Computed properties of SrAg2In (F-43m)

This crystal was modelled from SrMg2In (F-43m) by replacing Mg by Ag.

Our DFT code relaxed the cell in r2SCAN, with our DFT code's soft PAW datasets, plane waves to 500 eV, Gaussian smearing of 0.1 eV. A copy was also relaxed with the hybrid HSE06 (our DFT code).

Computing times, on virtual CPUs of a shared Intel Xeon server
Method | k-points | One run
r2SCAN (our DFT code) | 8×8×8 | 91 s on 1 CPU
r2SCAN (VASP) | 8×8×8 | not given
rSCAN (VASP) | 8×8×8 | not given
HSE06 (our DFT code) | 7×7×7 | 1.9 min on 4 CPUs
HISS (our DFT code) | 7×7×7 | 2 min on 4 CPUs
One run is the wall time to compute the 4-atom cell from scratch, at fixed geometry with those k-points, plus any analysis of its bands, orbitals and charges, which differs between methods.

A machine-learned potential finds that this structure, once disturbed, distorts and gains at least 186 meV per atom. The plasma energy is the unscreened one, from the bands' slopes on the Fermi surface, which was sampled on a fine grid of its own, and not on the k-mesh. It is not the plasmon's energy, which is shifted by transitions between bands. Among metals that have been measured, Drude fits to optical data mostly come within 10% of such values for simple and noble metals. They are up to about 40% lower for transition metals and their compounds, and lower still for strongly correlated ones. The product ρλ of resistivity and mean free path follows from the Fermi surface alone, which was sampled on a fine grid of its own, and not on the k-mesh. It assumes one mean free path λ for all electrons, and gives neither ρ nor λ by itself. The smaller it is, the less resistivity a thin film's or wire's surfaces add. As a guide to real films it is rough: among metals that have been measured, fits to resistivity against thickness match it for some, and are larger for most, at times tenfold. HSE06 tends to make a metal's bands too wide and its moments too large, so a GGA is often nearer to measurement.

The crystal is cubic (F-43m). Its primitive cell in extended XYZ format, in Å:
4
Lattice="0 3.6414 3.6414 3.6414 0 3.6414 3.6414 3.6414 0" pbc="T T T"
Ag 3.641 3.641 3.641
Ag 5.462 5.462 5.462
Sr 0 0 0
In 1.821 1.821 1.821

Method | Formation energy (eV/atom) | Volume per atom (Å³) | Drude plasma energy (mean over directions), in eV | Resistivity times mean free path, ρλ (mean over directions), in 10⁻¹⁶ Ω m²
r2SCAN | −0.122 | 24.14 | 5.39 | 12.3
HSE06 | −0.112 | 24.86 | n/a | n/a

It has no band gap in r2SCAN. It has none in HSE06 or HISS either. Local-orbital LDA in the program SIESTA disagrees on the volume per atom, giving 21.75 Å³. LDA in the program Quantum ESPRESSO disagrees on the volume per atom, giving 21.93 Å³.

At 0 K, r2SCAN finds no imaginary vibration at the zone centre, though PBEsol in our DFT code finds almost no stiffness against one strain.